Relaxed structures: ZrPtAs2Cl2

Hydrostatic pressure was applied to ZrPtAs2Cl2. The atoms and the lattice relaxed at each pressure.

ZrPtAs2Cl2 (P2/m), unstable to distortion according to a learned potential, relaxed in PBE+D3(BJ) (VASP):
{"group": "P2/m", "cell": {"a": 6.007, "b": 3.828, "c": 6.277, "beta": 117.76}, "sites": [["As", "2n", 0.3196, 0.5, 0.2937], ["Cl", "2m", 0.2177, 0, 0.7457], ["Pt", "1e", 0.5, 0.5, 0], ["Zr", "1a", 0, 0, 0]]}

ZrPtAs2Cl2 (P2/m), at 1.5 GPa, relaxed in r2SCAN+D3(BJ) (VASP):
{"group": "P2/m", "cell": {"a": 6.045, "b": 3.868, "c": 6.201, "beta": 118.6}, "sites": [["As", "2n", 0.3221, 0.5, 0.2923], ["Cl", "2m", 0.2195, 0, 0.7493], ["Pt", "1e", 0.5, 0.5, 0], ["Zr", "1a", 0, 0, 0]]}

ZrPtAs2Cl2 (P2/m), at 1.5 GPa, relaxed in PBE+D3(BJ) (VASP):
{"group": "P2/m", "cell": {"a": 5.944, "b": 3.715, "c": 6.226, "beta": 116.49}, "sites": [["As", "2n", 0.3177, 0.5, 0.2983], ["Cl", "2m", 0.2169, 0, 0.7375], ["Pt", "1e", 0.5, 0.5, 0], ["Zr", "1a", 0, 0, 0]]}

ZrPtAs2Cl2 (P2/m), at 3 GPa, relaxed in r2SCAN+D3(BJ) (VASP):
{"group": "P2/m", "cell": {"a": 5.98, "b": 3.814, "c": 6.15, "beta": 117.86}, "sites": [["As", "2n", 0.32, 0.5, 0.2954], ["Cl", "2m", 0.2203, 0, 0.7444], ["Pt", "1e", 0.5, 0.5, 0], ["Zr", "1a", 0, 0, 0]]}

ZrPtAs2Cl2 (P2/m), at 3 GPa, relaxed in PBE+D3(BJ) (VASP):
{"group": "P2/m", "cell": {"a": 5.881, "b": 3.635, "c": 6.189, "beta": 115.59}, "sites": [["As", "2n", 0.3158, 0.5, 0.3019], ["Cl", "2m", 0.2165, 0, 0.7313], ["Pt", "1e", 0.5, 0.5, 0], ["Zr", "1a", 0, 0, 0]]}

ZrPtAs2Cl2 (P2/m), at 4.5 GPa, relaxed in r2SCAN+D3(BJ) (VASP):
{"group": "P2/m", "cell": {"a": 5.942, "b": 3.725, "c": 6.118, "beta": 117.03}, "sites": [["As", "2n", 0.3194, 0.5, 0.2987], ["Cl", "2m", 0.219, 0, 0.7386], ["Pt", "1e", 0.5, 0.5, 0], ["Zr", "1a", 0, 0, 0]]}

ZrPtAs2Cl2 (P2/m), at 4.5 GPa, relaxed in PBE+D3(BJ) (VASP):
{"group": "P2/m", "cell": {"a": 5.824, "b": 3.56, "c": 6.163, "beta": 114.82}, "sites": [["As", "2n", 0.3143, 0.5, 0.305], ["Cl", "2m", 0.2152, 0, 0.7255], ["Pt", "1e", 0.5, 0.5, 0], ["Zr", "1a", 0, 0, 0]]}

ZrPtAs2Cl2 (P2/m), at 6 GPa, relaxed in r2SCAN+D3(BJ) (VASP):
{"group": "P2/m", "cell": {"a": 5.906, "b": 3.652, "c": 6.095, "beta": 116.35}, "sites": [["As", "2n", 0.3187, 0.5, 0.3013], ["Cl", "2m", 0.2179, 0, 0.7338], ["Pt", "1e", 0.5, 0.5, 0], ["Zr", "1a", 0, 0, 0]]}

ZrPtAs2Cl2 (P2/m), at 6 GPa, relaxed in PBE+D3(BJ) (VASP):
{"group": "P2/m", "cell": {"a": 5.773, "b": 3.502, "c": 6.14, "beta": 114.24}, "sites": [["As", "2n", 0.313, 0.5, 0.3076], ["Cl", "2m", 0.2144, 0, 0.7209], ["Pt", "1e", 0.5, 0.5, 0], ["Zr", "1a", 0, 0, 0]]}
